Relaxed structures: CdZn7S6Se2

In CdZn7S6Se2, one S atom in 12 (site 1 of 6) was replaced by As, Sb or I. All runs used one cell of 32 atoms, in which the atoms and the lattice relaxed.

CdZn7S6Se2 (Cm), relaxed in r2SCAN (our DFT code):
{"group": "Cm", "cell": {"a": 26.384, "b": 3.892, "c": 6.774, "beta": 104.82}, "sites": [["Cd", "2a", 0.0039, 0, 0.0036], ["S", "2a", 0.0331, 0, 0.6804], ["S", "2a", 0.0384, 0.5, 0.227], ["S", "2a", 0.1552, 0, 0.1506], ["S", "2a", 0.1569, 0.5, 0.6621], ["S", "2a", 0.2798, 0.5, 0.1168], ["S", "2a", 0.4069, 0, 0.4039], ["Se", "2a", 0.2781, 0, 0.6067], ["Se", "2a", 0.4021, 0.5, 0.9045], ["Zn", "2a", 0.0002, 0.5, 0.4994], ["Zn", "2a", 0.1251, 0, 0.7873], ["Zn", "2a", 0.1295, 0.5, 0.3017], ["Zn", "2a", 0.2466, 0, 0.2348], ["Zn", "2a", 0.2484, 0.5, 0.7608], ["Zn", "2a", 0.3724, 0.5, 0.2182], ["Zn", "2a", 0.3736, 0, 0.6923]]}

CdZn7S6Se2 (Cm), relaxed in PBEsol (our DFT code):
{"group": "Cm", "cell": {"a": 26.214, "b": 3.867, "c": 6.729, "beta": 104.83}, "sites": [["Cd", "2a", 0.4961, 0.5, 0.9964], ["S", "2a", 0.0931, 0.5, 0.5965], ["S", "2a", 0.2202, 0, 0.8827], ["S", "2a", 0.3432, 0, 0.338], ["S", "2a", 0.345, 0.5, 0.8496], ["S", "2a", 0.4617, 0, 0.7734], ["S", "2a", 0.467, 0.5, 0.3197], ["Se", "2a", 0.0978, 0, 0.0951], ["Se", "2a", 0.2218, 0.5, 0.3932], ["Zn", "2a", 0.1262, 0.5, 0.308], ["Zn", "2a", 0.1277, 0, 0.7814], ["Zn", "2a", 0.2516, 0, 0.2387], ["Zn", "2a", 0.2535, 0.5, 0.7655], ["Zn", "2a", 0.3705, 0, 0.6983], ["Zn", "2a", 0.375, 0.5, 0.2128], ["Zn", "2a", 0.5, 0, 0.5007]]}

CdZn7S6Se2 (started in Cm), relaxed in vdW-DF3-opt1 (Quantum ESPRESSO):
32
Lattice="0 7.7457 0 1.7234 3.8729 -6.5178 -13.1423 -1.9364 -0.0002" pbc="T T T"
Se -9.008 5.81 -5.897
Se -9.008 9.683 -5.897
Zn -1.93 3.872 -5.13
Zn -1.93 7.745 -5.13
Zn -5.219 5.809 -4.963
Zn -5.219 9.682 -4.963
Zn -8.629 3.874 -4.508
Zn -8.629 7.746 -4.508
S 0.302 3.873 -4.431
S 0.302 7.746 -4.431
S -2.984 5.809 -4.317
S -2.984 9.682 -4.317
Se -6.265 3.873 -3.953
Se -6.265 7.746 -3.953
Zn 0.861 1.936 -3.254
Zn 0.861 5.809 -3.254
S -10.002 0 -2.63
S -10.002 3.873 -2.63
Zn -2.89 1.937 -1.969
Zn -2.89 5.81 -1.969
Zn -6.072 0 -1.527
S -0.622 1.936 -1.484
Zn -6.072 3.873 -1.527
S -0.622 5.809 -1.484
Zn -9.408 1.936 -1.425
Zn -9.408 5.809 -1.425
S -3.817 0 -0.979
S -3.817 3.873 -0.979
S -7.153 1.937 -0.765
S -7.153 5.809 -0.765
Cd -0.094 0 -0.022
Cd -0.094 3.873 -0.022

CdZn7S6Se2 (started in Cm), relaxed in HSE06 (our DFT code):
32
Lattice="-0.0002 7.8349 -0.0004 1.7414 3.9177 -6.5865 -13.2632 -1.9584 0.0044" pbc="T T T"
Se -9.1 5.877 -5.956
Se -9.1 9.794 -5.956
Zn -1.948 3.918 -5.186
Zn -1.948 7.835 -5.186
Zn -5.266 5.877 -5.006
Zn -5.266 9.794 -5.006
Zn -8.708 3.918 -4.562
Zn -8.708 7.835 -4.562
S 0.311 3.917 -4.488
S 0.311 7.834 -4.488
S -3.005 5.877 -4.356
S -3.005 9.794 -4.356
Se -6.324 3.918 -3.997
Se -6.324 7.836 -3.997
Zn 0.861 1.958 -3.29
Zn 0.861 5.876 -3.29
S -10.088 0 -2.657
S -10.088 3.918 -2.657
Zn -2.902 1.959 -1.982
Zn -2.902 5.876 -1.982
Zn -6.135 0.001 -1.548
S -0.614 1.958 -1.482
Zn -6.135 3.918 -1.548
S -0.614 5.876 -1.482
Zn -9.5 1.959 -1.431
Zn -9.5 5.877 -1.432
S -3.853 0 -0.992
S -3.853 3.918 -0.993
S -7.217 1.96 -0.766
S -7.217 5.877 -0.766
Cd -0.099 -0.001 -0.026
Cd -0.099 3.917 -0.026

As substituting for S (site 1 of 6) in CdZn7S6Se2 (Cm), 1 in 12, spin-polarized, relaxed in r2SCAN (our DFT code):
32
Lattice="-0.0033 7.8137 0.0085 1.7107 3.8991 -6.5119 -13.2863 -1.9479 -0.0627" pbc="T T T"
Se -9.123 1.956 -5.929
Se -9.167 5.854 -5.934
Zn -2.028 3.905 -5.167
Zn -1.995 7.81 -5.127
Zn -5.316 5.866 -4.985
Zn -5.315 9.752 -4.968
Zn -8.735 3.912 -4.542
Zn -8.762 7.804 -4.549
As 0.236 3.905 -4.396
S 0.269 7.809 -4.416
S -3.082 5.872 -4.338
S -3.079 9.749 -4.33
Se -6.359 3.904 -3.994
Se -6.394 7.806 -3.999
Zn -12.369 3.947 -3.301
Zn -12.362 7.773 -3.304
S -10.087 -0.021 -2.64
S -10.088 3.93 -2.64
Zn -2.933 1.947 -1.991
Zn -2.938 5.87 -1.988
Zn -6.162 0.006 -1.58
Zn -6.133 3.901 -1.56
Zn -9.513 1.957 -1.455
S -0.636 1.954 -1.494
S -0.642 5.869 -1.483
Zn -9.459 5.857 -1.434
S -3.9 0.003 -1.037
S -3.858 3.906 -1.002
S -7.239 1.957 -0.804
S -7.205 5.855 -0.787
Cd -0.114 3.909 -0.023
Cd -0.057 7.816 -0.029

As substituting for S (site 1 of 6) in CdZn7S6Se2 (Cm), 1 in 12, spin-polarized, relaxed in PBEsol (our DFT code):
32
Lattice="-0.0005 7.7638 0.0015 1.7009 3.8806 -6.4681 -13.2066 -1.9401 -0.0624" pbc="T T T"
Se -9.115 5.818 -5.902
Se -9.075 9.709 -5.895
Zn -2.022 3.881 -5.133
Zn -1.978 7.763 -5.097
Zn -5.283 5.834 -4.959
Zn -5.28 9.691 -4.945
Zn -8.685 3.888 -4.516
Zn -8.715 7.757 -4.526
As 0.23 3.881 -4.357
S 0.272 7.763 -4.392
S -3.062 5.837 -4.314
S -3.058 9.689 -4.309
Se -6.321 3.883 -3.972
Se -6.359 7.76 -3.98
Zn -12.281 3.927 -3.282
Zn -12.281 7.719 -3.28
S -10.028 -0.022 -2.619
S -10.024 3.904 -2.623
Zn -2.913 1.933 -1.978
Zn -2.917 5.831 -1.98
Zn -6.121 0.006 -1.569
Zn -6.089 3.876 -1.553
Zn -9.452 1.944 -1.45
S -0.632 1.937 -1.479
S -0.633 5.828 -1.479
Zn -9.393 5.82 -1.431
S -3.873 0.002 -1.028
S -3.829 3.88 -0.998
S -7.193 1.945 -0.806
S -7.155 5.818 -0.791
Cd -0.115 3.882 -0.028
Cd -0.064 7.764 -0.029

Sb substituting for S (site 1 of 6) in CdZn7S6Se2 (Cm), 1 in 12, spin-polarized, relaxed in r2SCAN (our DFT code):
32
Lattice="0 7.8355 0.0003 1.718 3.9175 -6.5566 -13.3713 -1.9588 -0.0717" pbc="T T T"
Se -9.242 5.869 -5.984
Se -9.133 9.803 -5.974
Zn -2.181 3.917 -5.259
Zn -2.027 7.835 -5.173
Zn -5.38 5.896 -5.024
Zn -5.375 9.772 -5.003
Zn -8.788 3.932 -4.576
Zn -8.84 7.823 -4.594
Sb 0.238 3.917 -4.477
S 0.263 7.836 -4.457
S -3.144 5.906 -4.377
S -3.138 9.764 -4.368
Se -6.406 3.921 -4.019
Se -6.471 7.83 -4.04
Zn -12.39 4.043 -3.268
Zn -12.392 7.709 -3.264
S -10.12 -0.039 -2.636
S -10.114 3.956 -2.643
Zn -2.954 1.947 -2.014
Zn -2.963 5.889 -2.018
Zn -6.221 0.012 -1.614
Zn -6.159 3.906 -1.577
Zn -9.571 1.964 -1.455
S -0.649 1.968 -1.512
S -0.652 5.87 -1.513
Zn -9.455 5.871 -1.428
S -3.96 7.84 -1.083
S -3.875 3.914 -1.015
S -7.289 1.966 -0.809
S -7.213 5.869 -0.787
Cd -13.314 5.878 -0.222
Cd -0.119 3.918 -0.028

Sb substituting for S (site 1 of 6) in CdZn7S6Se2 (Cm), 1 in 12, spin-polarized, relaxed in PBEsol (our DFT code):
32
Lattice="-0.0005 7.8071 0.0017 1.7005 3.902 -6.4874 -13.2825 -1.951 -0.0833" pbc="T T T"
Se -9.092 1.96 -5.922
Se -9.19 5.846 -5.932
Zn -2.179 3.903 -5.203
Zn -2.014 7.806 -5.116
Zn -5.348 5.875 -4.984
Zn -5.342 9.735 -4.961
Zn -8.795 7.794 -4.557
Zn -8.739 3.917 -4.538
Sb 0.222 3.902 -4.399
S 0.254 7.806 -4.401
S -3.128 5.885 -4.336
S -3.12 9.727 -4.326
Se -6.366 3.905 -3.995
Se -6.436 7.801 -4.014
Zn -12.301 4.034 -3.252
Zn -12.301 7.674 -3.248
S -10.055 -0.04 -2.61
S -10.049 3.944 -2.618
Zn -2.936 1.942 -1.992
Zn -2.945 5.866 -1.995
Zn -6.176 0.012 -1.606
Zn -6.114 3.891 -1.569
Zn -9.506 1.957 -1.455
S -0.645 1.966 -1.49
S -0.648 5.845 -1.489
Zn -9.388 5.85 -1.423
S -3.928 7.811 -1.073
S -3.846 3.9 -1.008
S -7.237 1.959 -0.821
S -7.158 5.848 -0.796
Cd -13.244 5.859 -0.226
Cd -0.121 3.905 -0.018

I substituting for S (site 1 of 6) in CdZn7S6Se2 (Cm), 1 in 12, relaxed in r2SCAN (our DFT code) (doubtful: the cell, or its vacuum, may be too small for this result):
32
Lattice="0.0001 7.8502 -0.0009 1.6956 3.9259 -6.5829 -13.4129 -1.9627 -0.1275" pbc="T T T"
Se -9.173 1.963 -5.964
Se -9.264 5.885 -6.023
Zn -2.246 3.923 -5.344
Zn -2.089 7.852 -5.281
Zn -5.387 5.889 -5.072
Zn -5.405 9.813 -5.064
Zn -8.83 3.943 -4.606
I 0.379 3.926 -4.576
Zn -8.837 7.83 -4.611
S 0.165 7.85 -4.586
S -3.129 5.892 -4.428
S -3.14 9.808 -4.427
Se -6.443 3.935 -4.063
Se -6.448 7.842 -4.074
Zn -12.449 4.404 -3.103
Zn -12.453 7.379 -3.111
S -10.165 -0.023 -2.683
S -10.16 3.947 -2.679
Zn -3.019 1.987 -2.052
Zn -3.023 5.862 -2.053
Zn -6.248 0.007 -1.635
Zn -6.256 3.919 -1.617
Zn -9.592 1.96 -1.496
S -0.754 2.057 -1.526
S -0.756 5.794 -1.525
Zn -9.543 5.89 -1.447
S -3.988 3.922 -1.072
S -3.964 7.852 -1.11
S -7.315 1.958 -0.826
S -7.278 5.894 -0.821
Cd -13.162 5.888 -0.612
Cd -0.048 3.926 -0.022

I substituting for S (site 1 of 6) in CdZn7S6Se2 (Cm), 1 in 12, relaxed in PBEsol (our DFT code) (doubtful: the cell, or its vacuum, may be too small for this result):
32
Lattice="0.0003 7.8193 -0.0018 1.6992 3.9112 -6.5565 -13.3144 -1.9553 -0.0941" pbc="T T T"
Se -9.168 5.858 -5.986
Se -9.104 1.954 -5.942
Zn -2.307 3.91 -5.322
Zn -2.047 7.821 -5.238
Zn -5.336 5.872 -5.043
Zn -5.355 9.772 -5.035
Zn -8.754 3.926 -4.573
Zn -8.772 7.797 -4.581
I 0.348 3.91 -4.524
S 0.211 7.819 -4.52
S -3.09 5.883 -4.383
S -3.103 9.758 -4.387
Se -6.379 3.921 -4.034
Se -6.397 7.815 -4.044
Zn -12.354 4.266 -3.121
Zn -12.358 7.467 -3.125
S -10.091 -0.025 -2.655
S -10.085 3.931 -2.656
Zn -2.992 1.976 -2.026
Zn -2.99 5.843 -2.025
Zn -6.196 0.008 -1.614
Zn -6.186 3.906 -1.595
Zn -9.508 1.953 -1.477
S -0.715 2.029 -1.499
S -0.71 5.792 -1.495
Zn -9.47 5.864 -1.438
S -3.921 7.82 -1.093
S -3.926 3.908 -1.044
S -7.245 1.956 -0.815
S -7.22 5.87 -0.809
Cd -13.12 5.867 -0.501
Cd -0.046 3.909 -0.002

I substituting for S (site 1 of 6) in CdZn7S6Se2 (Cm), 1 in 12, relaxed in vdW-DF3-opt1 (Quantum ESPRESSO) (doubtful: the cell, or its vacuum, may be too small for this result):
32
Lattice="0.0002 7.8338 -0.001 1.7044 3.9178 -6.5703 -13.3601 -1.9587 -0.0956" pbc="T T T"
Cd 1.664 7.833 -6.568
Se -9.13 1.961 -5.958
Se -9.195 5.871 -6
Zn -2.338 3.917 -5.339
Zn -2.049 7.835 -5.245
Zn -5.362 5.883 -5.054
Zn -5.376 9.788 -5.043
Zn -8.783 3.937 -4.583
Zn -8.804 7.811 -4.592
I 0.328 3.915 -4.538
S 0.214 7.833 -4.518
S -3.108 5.896 -4.395
S -3.118 9.774 -4.396
Se -6.423 7.83 -4.052
Se -6.401 3.926 -4.038
Zn -12.396 4.247 -3.143
Zn -12.399 7.501 -3.142
S -10.129 -0.024 -2.663
S -10.123 3.941 -2.664
Zn -3 1.98 -2.031
Zn -3 5.854 -2.03
Zn -6.216 0.01 -1.619
Zn -6.199 3.912 -1.595
Zn -9.54 1.958 -1.48
S -0.714 2.025 -1.506
S -0.711 5.806 -1.505
Zn -9.49 5.876 -1.442
S -3.935 7.835 -1.097
S -3.932 3.916 -1.043
S -7.269 1.96 -0.818
S -7.239 5.88 -0.81
Cd -13.169 5.875 -0.48

I substituting for S (site 1 of 6) in CdZn7S6Se2 (Cm), 1 in 12, relaxed in HSE06 (our DFT code) (doubtful: the cell, or its vacuum, may be too small for this result):
32
Lattice="-0.0006 7.9118 0.0001 1.7145 3.9557 -6.6287 -13.4766 -1.9768 -0.1058" pbc="T T T"
Se -9.303 5.933 -6.054
Se -9.225 1.981 -6.003
Zn -2.278 3.954 -5.376
Zn -2.081 7.915 -5.308
Zn -5.405 5.937 -5.094
Zn -5.427 9.888 -5.091
Zn -8.864 3.974 -4.635
I 0.367 3.955 -4.586
Zn -8.875 7.896 -4.64
S 0.198 7.913 -4.609
S -3.128 5.942 -4.443
S -3.144 9.883 -4.444
Se -6.463 3.965 -4.087
Se -6.472 7.904 -4.095
Zn -12.503 4.405 -3.12
Zn -12.504 7.469 -3.125
S -10.205 -0.017 -2.693
S -10.202 3.975 -2.691
Zn -3.02 2.005 -2.051
Zn -3.022 5.908 -2.05
Zn -6.281 0.004 -1.642
Zn -6.284 3.952 -1.625
Zn -9.633 1.978 -1.489
S -0.73 2.058 -1.514
Zn -9.606 5.936 -1.451
S -0.731 5.851 -1.513
S -3.998 3.955 -1.069
S -3.979 7.913 -1.107
S -7.34 1.973 -0.819
S -7.319 5.939 -0.819
Cd -13.266 5.934 -0.542
Cd -0.054 3.954 -0.021
